GaSnTe (R-3m)

The starting structure is a calculated one from the Alexandria database (agm002151747).

Our DFT code relaxed the cell in r2SCAN+D3(BJ), with our DFT code's soft PAW datasets, plane waves to 500 eV, Gaussian smearing of 0.1 eV. That geometry also served for all-electron LDA (FLEUR). A copy was also relaxed with rVV10 (our DFT code) and vdW-DF3-opt1 (Quantum ESPRESSO).

Computing times, on virtual CPUs of a shared Intel Xeon server
Method | k-points | One run
r2SCAN+D3(BJ) (our DFT code) | 10×10×10 | 3.5 min on 1 CPU
r2SCAN+D3(BJ) (VASP) | 10×10×10 | not given
rVV10 (our DFT code) | 10×10×10 | 2 min on 1 CPU
vdW-DF3-opt1 (Quantum ESPRESSO) | 10×10×10 | not given
LDA (FLEUR) | 10×10×10 | not given
r2SCAN+rVV10 (VASP) | 10×10×10 | not given
HSE06+D3(BJ) (our DFT code) | 10×10×10 | 76 s on 16 CPUs
One run is the wall time to compute the 6-atom cell from scratch, at fixed geometry with those k-points, plus any analysis of its bands, orbitals and charges, which differs between methods.

vdW-DF3-opt1 is a nonlocal van der Waals functional of the third generation, whose exchange and kernel were fitted together to molecular dimers. The density of states is a broadened average over interpolated bands, and can be 20% or more from the value at the Fermi level itself.

Trigonal, R-3m (No. 166, hexagonal axes), with a = 4.297 Å, c = 36.262 Å
Ga 6c (0, 0, 0.2460)
Sn 6c (0, 0, 0.3179)
Te 6c (0, 0, 0.1191)

Formation energy (eV/atom): r2SCAN+D3(BJ) gives −0.203, rVV10 gives −0.156, vdW-DF3-opt1 gives −0.139
Volume per atom (Å³): r2SCAN+D3(BJ) gives 32.22, rVV10 gives 33.78, vdW-DF3-opt1 gives 31.89
Bulk modulus (GPa): rVV10 gives 28
Density of states at E_F (states/eV per atom): r2SCAN+D3(BJ) gives 0.06, rVV10 gives 0.16, vdW-DF3-opt1 gives 0.15, LDA gives 0.13
Shear modulus (GPa): rVV10 gives 12
Highest phonon at Γ (cm⁻¹): rVV10 gives 218

It has no band gap in r2SCAN+D3(BJ). It has none in HSE06+D3(BJ) either.

At 0 K, rVV10 finds no imaginary vibration at the zone centre.